Relaxed structures: Ag3Cu7

Films of Ag3Cu7 with (110) faces were cut to different thicknesses. Each has the bulk's composition, and bare surfaces. The in-plane lattice was held at the bulk's, and all atoms relaxed.

Ag3Cu7 (P4mm), relaxed in PBEsol:
{"group": "P4mm", "cell": {"a": 2.735, "c": 17.333}, "sites": [["Ag", "1a", 0, 0, 0.5505], ["Ag", "1b", 0.5, 0.5, 0.6756], ["Ag", "1b", 0.5, 0.5, 0.8916], ["Cu", "1a", 0, 0, 0.177], ["Cu", "1a", 0, 0, 0.3538], ["Cu", "1a", 0, 0, 0.7834], ["Cu", "1a", 0, 0, 0.9999], ["Cu", "1b", 0.5, 0.5, 0.0887], ["Cu", "1b", 0.5, 0.5, 0.2654], ["Cu", "1b", 0.5, 0.5, 0.4426]]}

The (110) surface of Ag3Cu7 (P4mm), 3.9 Å film, relaxed in r2SCAN:
20
Lattice="17.3677 0 0 0 3.9029 0 0 0 14.9338" pbc="T T F"
Ag 1.789 0 6.428
Ag 7.88 1.951 6.446
Ag 5.692 0 6.456
Cu 12.798 0 6.507
Cu 15.712 0 6.51
Cu 11.334 1.951 6.518
Cu 14.258 1.951 6.509
Cu 9.777 0 6.627
Cu 17.261 1.951 6.625
Cu 3.737 1.951 6.728
Cu 3.737 0 8.206
Cu 17.261 0 8.308
Cu 9.777 1.951 8.306
Cu 11.334 0 8.416
Cu 14.258 0 8.425
Cu 12.798 1.951 8.427
Cu 15.712 1.951 8.423
Ag 7.88 0 8.488
Ag 1.789 1.951 8.505
Ag 5.692 1.951 8.478

The (110) surface of Ag3Cu7 (P4mm), 3.9 Å film, relaxed in PBEsol:
20
Lattice="17.3326 0 0 0 3.8675 0 0 0 14.9338" pbc="T T F"
Ag 1.831 0 6.438
Ag 5.672 0 6.466
Cu 12.761 0 6.519
Cu 15.721 0 6.531
Ag 7.813 1.934 6.457
Cu 11.269 1.934 6.539
Cu 14.239 1.934 6.523
Cu 9.692 0 6.628
Cu 17.291 1.934 6.626
Cu 3.747 1.934 6.708
Cu 3.747 0 8.226
Cu 17.291 0 8.308
Cu 9.692 1.934 8.306
Cu 11.269 0 8.395
Cu 14.239 0 8.411
Cu 12.761 1.934 8.414
Cu 15.721 1.934 8.403
Ag 7.813 0 8.476
Ag 1.831 1.934 8.496
Ag 5.672 1.934 8.468

The (110) surface of Ag3Cu7 (P4mm), 5.8 Å film, relaxed in r2SCAN:
30
Lattice="17.3677 0 0 0 3.9029 0 0 0 16.8676" pbc="T T F"
Ag 1.841 0 6.413
Ag 5.611 0 6.405
Ag 7.908 1.951 6.375
Cu 12.779 0 6.496
Cu 14.266 1.951 6.496
Cu 9.762 0 6.607
Cu 15.763 0 6.556
Cu 11.272 1.951 6.563
Cu 17.273 1.951 6.584
Cu 3.761 1.951 6.726
Cu 3.765 0 8.434
Ag 7.798 0 8.434
Cu 11.302 0 8.434
Cu 14.249 0 8.434
Cu 17.345 0 8.434
Ag 1.804 1.951 8.434
Ag 5.761 1.951 8.434
Cu 9.675 1.951 8.434
Cu 12.798 1.951 8.434
Cu 15.748 1.951 8.434
Cu 3.761 1.951 10.141
Cu 9.762 0 10.261
Cu 15.763 0 10.312
Cu 11.272 1.951 10.305
Cu 17.273 1.951 10.283
Cu 12.779 0 10.371
Cu 14.266 1.951 10.372
Ag 1.841 0 10.455
Ag 5.611 0 10.462
Ag 7.908 1.951 10.492

The (110) surface of Ag3Cu7 (P4mm), 5.8 Å film, relaxed in PBEsol:
30
Lattice="17.3326 0 0 0 3.8675 0 0 0 16.8676" pbc="T T F"
Ag 1.875 0 6.43
Ag 5.609 0 6.422
Ag 7.838 1.934 6.398
Cu 12.737 0 6.525
Cu 14.251 1.934 6.525
Cu 9.68 0 6.62
Cu 15.77 0 6.579
Cu 11.209 1.934 6.587
Cu 17.298 1.934 6.599
Cu 3.77 1.934 6.703
Cu 0.034 0 8.434
Cu 3.773 0 8.434
Ag 7.74 0 8.434
Cu 11.236 0 8.434
Cu 14.233 0 8.434
Ag 1.851 1.934 8.434
Ag 5.726 1.934 8.434
Cu 9.6 1.934 8.434
Cu 12.757 1.934 8.434
Cu 15.756 1.934 8.434
Cu 9.68 0 10.248
Cu 3.77 1.934 10.165
Cu 12.737 0 10.343
Cu 15.77 0 10.289
Cu 11.209 1.934 10.281
Cu 14.251 1.934 10.343
Cu 17.298 1.934 10.269
Ag 1.875 0 10.437
Ag 5.609 0 10.446
Ag 7.838 1.934 10.469

The (110) surface of Ag3Cu7 (P4mm), 7.7 Å film, relaxed in r2SCAN:
40
Lattice="17.3677 0 0 0 3.9029 0 0 0 18.8014" pbc="T T F"
Ag 5.612 0 6.338
Ag 7.875 1.951 6.315
Ag 1.865 0 6.374
Cu 9.733 0 6.587
Cu 12.734 0 6.583
Cu 15.814 0 6.575
Cu 3.762 1.951 6.625
Cu 11.224 1.951 6.592
Cu 14.301 1.951 6.577
Cu 17.333 1.951 6.592
Cu 0.052 0 8.409
Cu 3.785 0 8.37
Ag 7.756 0 8.356
Cu 14.292 0 8.444
Ag 1.904 1.951 8.41
Ag 5.67 1.951 8.38
Cu 9.6 1.951 8.419
Cu 11.189 0 8.485
Cu 12.758 1.951 8.45
Cu 15.851 1.951 8.476
Cu 15.851 0 10.326
Cu 11.189 1.951 10.317
Ag 1.904 0 10.391
Ag 5.67 0 10.421
Cu 9.6 0 10.382
Cu 12.758 0 10.351
Cu 0.052 1.951 10.393
Cu 3.785 1.951 10.432
Ag 7.756 1.951 10.445
Cu 14.292 1.951 10.357
Cu 3.762 0 12.176
Cu 11.224 0 12.21
Cu 14.301 0 12.224
Cu 17.333 0 12.209
Cu 9.733 1.951 12.214
Cu 12.734 1.951 12.219
Cu 15.814 1.951 12.227
Ag 1.865 1.951 12.427
Ag 7.875 0 12.486
Ag 5.612 1.951 12.463

The (110) surface of Ag3Cu7 (P4mm), 7.7 Å film, relaxed in PBEsol:
40
Lattice="17.3326 0 0 0 3.8675 0 0 0 18.8014" pbc="T T F"
Ag 1.895 0 6.403
Ag 5.608 0 6.363
Ag 7.81 1.934 6.352
Cu 9.655 0 6.614
Cu 12.7 0 6.615
Cu 15.813 0 6.61
Cu 0.018 1.934 6.619
Cu 3.77 1.934 6.618
Cu 11.168 1.934 6.626
Cu 14.278 1.934 6.61
Cu 0.101 0 8.421
Cu 3.796 0 8.378
Ag 7.701 0 8.37
Ag 1.941 1.934 8.418
Ag 5.65 1.934 8.387
Cu 9.532 1.934 8.43
Cu 11.134 0 8.49
Cu 14.273 0 8.456
Cu 12.719 1.934 8.462
Cu 15.846 1.934 8.482
Cu 12.719 0 10.34
Cu 15.846 0 10.319
Cu 11.134 1.934 10.311
Cu 14.273 1.934 10.345
Ag 1.941 0 10.383
Ag 5.65 0 10.414
Cu 9.532 0 10.371
Cu 0.101 1.934 10.38
Cu 3.796 1.934 10.423
Ag 7.701 1.934 10.431
Cu 0.018 0 12.182
Cu 3.77 0 12.183
Cu 11.168 0 12.175
Cu 14.278 0 12.192
Cu 9.655 1.934 12.188
Cu 12.7 1.934 12.187
Cu 15.813 1.934 12.191
Ag 7.81 0 12.449
Ag 1.895 1.934 12.399
Ag 5.608 1.934 12.439
